Relaxed structures: Pd2SiGe

The amount of Bi in Pd2SiGe was varied, by putting it in place of one Ge atom in cells of 32 and 16 atoms. In each cell the atoms and the lattice relaxed.

Bi substituting for Ge in Pd2SiGe (Pmc21), 12.5% Bi, relaxed in r2SCAN (VASP):
32
Lattice="-6.2787 -5.7409 0 -6.2791 5.7414 0 -0.0002 5.7412 -7.0607" pbc="T T T"
Ge -5.861 3.886 -6.166
Pd -7.539 5.768 -6.235
Ge -9.895 6.779 -6.165
Ge -3.616 6.779 -6.191
Pd -8.197 8.625 -6.216
Ge -5.861 9.627 -6.19
Pd -8.197 2.884 -6.14
Pd -1.26 5.768 -6.121
Pd -5.205 5.709 -4.567
Pd -10.61 2.952 -4.511
Pd -5.094 0.02 -4.417
Si -6.735 1.811 -4.376
Pd -4.312 2.881 -4.417
Si -2.59 4.576 -4.435
Si -8.937 4.73 -4.427
Si -6.778 7.545 -4.449
Ge -5.756 -1.87 -2.648
Pd -7.417 -0.053 -2.648
Bi -9.931 1.022 -2.648
Ge -3.62 1.042 -2.648
Pd -1.895 2.863 -2.648
Pd -8.098 2.995 -2.648
Ge -5.765 3.96 -2.648
Pd -7.504 5.789 -2.648
Si -8.869 -1.165 -0.861
Si -2.657 -1.012 -0.869
Pd -5.094 0.02 -0.878
Si -6.735 1.811 -0.919
Pd -4.312 2.881 -0.879
Si -6.778 -3.938 -0.846
Pd -4.331 -2.79 -0.784
Pd -11.484 -0.032 -0.728

Bi substituting for Ge in Pd2SiGe (Pmc21), 12.5% Bi, relaxed in PBEsol (VASP):
32
Lattice="-6.2228 -5.7143 0 -6.2212 5.7126 0 0.0008 5.7135 -7.0169" pbc="T T T"
Pd -7.454 5.756 -6.201
Pd -8.134 8.596 -6.18
Pd -8.134 2.882 -6.099
Ge -5.804 3.86 -6.134
Pd -1.232 5.757 -6.079
Ge -9.808 6.741 -6.131
Ge -3.586 6.742 -6.149
Ge -5.803 9.573 -6.145
Pd -10.499 2.926 -4.479
Pd -5.16 5.664 -4.537
Pd -5.056 0.003 -4.395
Pd -4.266 2.85 -4.393
Si -2.566 4.56 -4.409
Si -8.841 4.71 -4.398
Si -6.722 7.508 -4.42
Si -6.683 1.803 -4.343
Ge -5.698 -1.864 -2.631
Pd -7.34 -0.038 -2.631
Bi -9.849 1.008 -2.631
Ge -3.594 1.032 -2.631
Pd -1.893 2.862 -2.631
Pd -8.056 3.003 -2.631
Ge -5.706 3.932 -2.631
Pd -7.412 5.777 -2.631
Si -8.788 -1.155 -0.854
Si -2.62 -1.002 -0.864
Pd -5.056 0.003 -0.868
Si -6.683 1.803 -0.92
Pd -4.266 2.85 -0.87
Si -6.724 -3.919 -0.842
Pd -4.277 -2.786 -0.783
Pd -11.383 -0.051 -0.725

Bi substituting for Ge in Pd2SiGe (Pmc21), 25% Bi, relaxed in r2SCAN (VASP):
16
Lattice="0.007 -5.7612 3.584 -0.007 5.7612 3.584 -6.3306 0.0076 3.584" pbc="T T T"
Pd -1.233 -0.081 0.896
Si -0.488 1.801 2.645
Si -2.61 -1.121 2.708
Pd -1.826 -2.755 4.48
Pd -1.249 0.066 4.48
Ge -3.627 1.051 4.48
Pd -1.891 2.855 4.48
Pd -5.229 -0.02 6.085
Pd -4.376 2.972 6.123
Si -2.61 -1.121 6.252
Si -0.488 1.801 6.315
Pd -4.369 -2.789 6.422
Ge -5.859 -1.697 8.064
Bi -3.728 1.063 8.064
Ge -5.839 3.817 8.064
Pd -5.229 -0.02 10.044

Bi substituting for Ge in Pd2SiGe (Pmc21), 25% Bi, relaxed in PBEsol (VASP):
16
Lattice="0.0044 -5.7344 3.5592 -0.0044 5.7344 3.5592 -6.2673 0.0048 3.5592" pbc="T T T"
Pd -1.214 -0.064 0.89
Si -0.491 1.791 2.614
Si -2.583 -1.103 2.691
Pd -1.843 -2.727 4.449
Pd -1.209 0.088 4.449
Ge -3.583 1.04 4.449
Pd -1.88 2.861 4.449
Pd -5.177 -0.044 6.033
Pd -4.317 2.943 6.074
Si -2.583 -1.103 6.207
Si -0.491 1.791 6.284
Pd -4.312 -2.791 6.384
Ge -5.8 -1.697 8.008
Bi -3.711 1.051 8.008
Ge -5.772 3.78 8.008
Pd -5.177 -0.044 9.983
